Relaxed structures: Mg6ZnS7

In Mg6ZnS7, every Zn atom was replaced by Cu, Cd or Hg. Each began in the structure of Mg6ZnS7, and the atoms and the lattice relaxed within its symmetry.

Mg6CdS7 (R-3m), held on the lattice of Mg6ZnS7, relaxed in PBE (VASP):
{"group": "R-3m", "cell": {"a": 3.683, "c": 63.083}, "sites": [["Cd", "3a", 0, 0, 0], ["Mg", "6c", 0, 0, 0.1432], ["Mg", "6c", 0, 0, 0.284], ["Mg", "6c", 0, 0, 0.4296], ["S", "3b", 0, 0, 0.5], ["S", "6c", 0, 0, 0.0728], ["S", "6c", 0, 0, 0.2136], ["S", "6c", 0, 0, 0.3594]]}
